Cubic Mg3Cd5C4 from first principles

This crystal was modelled from Mg2C (Fm-3m) by replacing 62.5% of the Mg by Cd in an ordered pattern.

Method
We optimised the atoms and lattice with plane-wave r2SCAN in our DFT code, keeping the symmetry. For comparison we relaxed it with the hybrid HSE06 (our DFT code), PBEsol (our DFT code) and the machine-learned potential MACE-MPA-0.

Computing times, on virtual CPUs of a shared AMD EPYC server
Method | k-points | One run
r2SCAN (our DFT code) | 6×6×6 | 56 s on 1 CPU
r2SCAN (VASP) | 6×6×6 | not given
PBEsol (our DFT code) | 6×6×6 | 46 s on 1 CPU
TASK (VASP) | 6×6×6 | not given
HISS (our DFT code) | 6×6×6 | 56 s on 8 CPUs
HSE06 (our DFT code) | 6×6×6 | 60 s on 8 CPUs
MACE-MPA-0 | n/a | under 1 s on 1 CPU
One run is the wall time to compute the 12-atom cell from scratch, at fixed geometry with those k-points, plus any analysis of its bands, orbitals and charges, which differs between methods.

A machine-learned potential finds that this structure, once disturbed, distorts and gains at least 49 meV per atom. The formation energy's elemental references include diamond-cubic C.

Properties
Method | Formation energy (eV/atom) | Volume per atom (Å³)
r2SCAN | 0.673 | 15.17
HSE06 | 0.774 | 15.11
PBEsol | 0.745 | 14.90
MACE-MPA-0 | 0.781 | 15.84

It has no band gap in r2SCAN. It has none in HSE06 either. r2SCAN+D4 in our DFT code has no result, as its electronic state failed the program's own checks.

Stability
At 0 K, r2SCAN finds it unstable, with imaginary vibration at the zone centre (down to 30i cm⁻¹). In r2SCAN it is unstable against its elements.

Structure
Cubic, P-43m (No. 215), with a = 5.668 Å
C 4e (0.259, 0.259, 0.741)
Cd 1b (1/2, 1/2, 1/2), 3d (0, 0, 1/2), 1a (0, 0, 0)
Mg 3c (0, 1/2, 1/2)